Relaxed structures: HfPtPd2Te8

One point defect at a time was put into HfPtPd2Te8: Te vacancy (site 1 of 8); Pd interstitial; Te interstitial. The perfect cell has 36 atoms. Its lattice was held, and the atoms relaxed.

HfPtPd2Te8 (P3m1), relaxed in r2SCAN:
{"group": "P3m1", "cell": {"a": 4.036, "c": 23.668}, "sites": [["Hf", "1a", 0, 0, 0.4998], ["Pd", "1a", 0, 0, 0.001], ["Pd", "1a", 0, 0, 0.2246], ["Pt", "1a", 0, 0, 0.7743], ["Te", "1b", "1/3", "2/3", 0.167], ["Te", "1b", "1/3", "2/3", 0.427], ["Te", "1b", "1/3", "2/3", 0.7161], ["Te", "1b", "1/3", "2/3", 0.9431], ["Te", "1c", "2/3", "1/3", 0.06], ["Te", "1c", "2/3", "1/3", 0.2829], ["Te", "1c", "2/3", "1/3", 0.5726], ["Te", "1c", "2/3", "1/3", 0.8318]]}

HfPtPd2Te8 (P3m1), relaxed in PBEsol:
{"group": "P3m1", "cell": {"a": 4.005, "c": 22.045}, "sites": [["Hf", "1a", 0, 0, 0.5004], ["Pd", "1a", 0, 0, 0.767], ["Pd", "1a", 0, 0, 0.9996], ["Pt", "1a", 0, 0, 0.2332], ["Te", "1b", "1/3", "2/3", 0.061], ["Te", "1b", "1/3", "2/3", 0.2947], ["Te", "1b", "1/3", "2/3", 0.5787], ["Te", "1b", "1/3", "2/3", 0.8288], ["Te", "1c", "2/3", "1/3", 0.1713], ["Te", "1c", "2/3", "1/3", 0.4222], ["Te", "1c", "2/3", "1/3", 0.706], ["Te", "1c", "2/3", "1/3", 0.937]]}

A neutral Te vacancy (site 1 of 8) in HfPtPd2Te8 (P3m1), 36-atom cell, relaxed in r2SCAN:
{"group": "P31m", "cell": {"a": 6.991, "c": 23.668}, "sites": [["Hf", "3c", 0, 0.6663, 0.4987], ["Pd", "3c", 0, 0.6626, 0.0006], ["Pd", "3c", 0, 0.6641, 0.2257], ["Pt", "3c", 0, 0.6652, 0.7736], ["Te", "1a", 0, 0, 0.2822], ["Te", "1a", 0, 0, 0.5716], ["Te", "1a", 0, 0, 0.8332], ["Te", "2b", "1/3", "2/3", 0.0582], ["Te", "2b", "1/3", "2/3", 0.284], ["Te", "2b", "1/3", "2/3", 0.5716], ["Te", "2b", "1/3", "2/3", 0.8305], ["Te", "3c", 0, 0.3138, 0.946], ["Te", "3c", 0, 0.332, 0.7157], ["Te", "3c", 0, 0.3325, 0.1677], ["Te", "3c", 0, 0.3333, 0.4258]]}

A neutral Te vacancy (site 1 of 8) in HfPtPd2Te8 (P3m1), 36-atom cell, relaxed in PBEsol:
{"group": "P31m", "cell": {"a": 6.936, "c": 22.045}, "sites": [["Hf", "3c", 0, 0.666, 0.4989], ["Pd", "3c", 0, 0.6638, 0.2329], ["Pd", "3c", 0, 0.6643, 0.0001], ["Pt", "3c", 0, 0.6651, 0.7674], ["Te", "1a", 0, 0, 0.2922], ["Te", "1a", 0, 0, 0.577], ["Te", "1a", 0, 0, 0.8314], ["Te", "2b", "1/3", "2/3", 0.0613], ["Te", "2b", "1/3", "2/3", 0.2939], ["Te", "2b", "1/3", "2/3", 0.577], ["Te", "2b", "1/3", "2/3", 0.8288], ["Te", "3c", 0, 0.3168, 0.9417], ["Te", "3c", 0, 0.3314, 0.7061], ["Te", "3c", 0, 0.3334, 0.1708], ["Te", "3c", 0, 0.3335, 0.4203]]}

A neutral Pd interstitial in HfPtPd2Te8 (P3m1), 36-atom cell, relaxed in r2SCAN:
{"group": "P31m", "cell": {"a": 6.991, "c": 23.668}, "sites": [["Hf", "1a", 0, 0, 0.4913], ["Hf", "2b", "1/3", "2/3", 0.4961], ["Pd", "1a", 0, 0, 0.0035], ["Pd", "1a", 0, 0, 0.2259], ["Pd", "1a", 0, 0, 0.359], ["Pd", "2b", "1/3", "2/3", 0.0032], ["Pd", "2b", "1/3", "2/3", 0.228], ["Pt", "1a", 0, 0, 0.7744], ["Pt", "2b", "1/3", "2/3", 0.7746], ["Te", "3c", 0, 0.3289, 0.5671], ["Te", "3c", 0, 0.33, 0.2864], ["Te", "3c", 0, 0.3331, 0.8321], ["Te", "3c", 0, 0.3338, 0.0624], ["Te", "3c", 0, 0.6558, 0.4212], ["Te", "3c", 0, 0.6651, 0.1691], ["Te", "3c", 0, 0.6663, 0.7162], ["Te", "3c", 0, 0.6667, 0.9453]]}

A neutral Pd interstitial in HfPtPd2Te8 (P3m1), 36-atom cell, relaxed in PBEsol:
{"group": "P31m", "cell": {"a": 6.936, "c": 22.045}, "sites": [["Hf", "1a", 0, 0, 0.4988], ["Hf", "2b", "1/3", "2/3", 0.5035], ["Pd", "1a", 0, 0, 0.2302], ["Pd", "1a", 0, 0, 0.3654], ["Pd", "1a", 0, 0, 0.9997], ["Pd", "2b", "1/3", "2/3", 0.2306], ["Pd", "2b", "1/3", "2/3", 0.9992], ["Pt", "1a", 0, 0, 0.7668], ["Pt", "2b", "1/3", "2/3", 0.7669], ["Te", "3c", 0, 0.3279, 0.5799], ["Te", "3c", 0, 0.3331, 0.8288], ["Te", "3c", 0, 0.3336, 0.0621], ["Te", "3c", 0, 0.3356, 0.2922], ["Te", "3c", 0, 0.6488, 0.4235], ["Te", "3c", 0, 0.6664, 0.7056], ["Te", "3c", 0, 0.667, 0.1685], ["Te", "3c", 0, 0.6671, 0.9381]]}

A neutral Te interstitial in HfPtPd2Te8 (P3m1), 36-atom cell, relaxed in r2SCAN:
37
Lattice="0 6.9907 0 -6.0542 -3.4954 0 0 0 23.6684" pbc="T T T"
Te -2.116 -1.108 1.242
Te -0.101 2.383 1.242
Te -4.15 2.394 1.291
Te -2.132 1.229 3.504
Te -4.2 -2.366 3.767
Te -0.054 4.817 3.767
Pd -4.08 0.043 5
Pd -2.08 3.509 5
Pd -0.284 0.161 5.161
Te -2.239 -1.267 6.455
Te -0.024 2.569 6.455
Te -3.288 1.896 6.823
Te -5.51 3.179 7.643
Te -5.926 1.076 10.549
Te -1.882 1.084 10.526
Te -3.897 4.59 10.549
Hf -3.905 -0.071 12.245
Hf -1.893 3.413 12.245
Hf -5.933 3.423 12.257
Te -5.93 -1.237 13.963
Te -3.913 2.257 13.963
Te -1.896 5.75 13.963
Te -4.043 -2.328 16.963
Te -2.031 1.17 16.961
Te -0.007 4.662 16.963
Pt -4.049 0.003 18.32
Pt -0.014 0.006 18.315
Pt -2.029 3.501 18.32
Te -2.028 -1.157 19.671
Te -4.048 2.335 19.679
Te -0.014 2.331 19.671
Te -4.127 -2.292 22.198
Te -2.125 1.224 22.168
Te -0.08 4.716 22.198
Pd -4.126 0.048 23.539
Pd -0.11 0.061 23.536
Pd -2.107 3.545 23.539

A neutral Te interstitial in HfPtPd2Te8 (P3m1), 36-atom cell, relaxed in PBEsol:
37
Lattice="0 6.9361 0 -6.0069 -3.4681 0 0 0 22.0448" pbc="T T T"
Te -2.092 -1.118 1.217
Te -4.124 2.378 1.216
Te -0.08 2.367 1.217
Te -2.158 1.243 3.313
Te -4.188 -2.319 3.542
Te -0.088 4.782 3.542
Pd -4.079 0.059 4.772
Pd -2.092 3.499 4.772
Pd -0.319 0.182 4.879
Te -2.252 -1.251 6.238
Te -0.045 2.572 6.238
Te -3.279 1.891 6.521
Te -5.55 3.202 7.302
Te -5.868 1.031 9.721
Te -1.848 1.065 9.691
Te -3.83 4.563 9.721
Hf -3.857 -0.066 11.383
Hf -5.874 3.389 11.393
Hf -1.874 3.37 11.383
Te -5.875 -1.231 13.098
Te -3.884 2.24 13.102
Te -1.874 5.7 13.098
Te -5.998 1.147 15.624
Te -1.996 1.15 15.625
Te -3.995 4.617 15.624
Pt -6.005 3.464 16.946
Pt -4.002 -0.006 16.951
Pt -1.998 3.466 16.951
Te -4.007 2.311 18.293
Te -0.001 2.306 18.293
Te -1.999 5.78 18.293
Te -4.081 -2.279 20.591
Te -2.09 1.204 20.579
Te -0.069 4.67 20.591
Pd -4.082 0.042 21.906
Pd -0.1 0.055 21.9
Pd -2.079 3.511 21.906
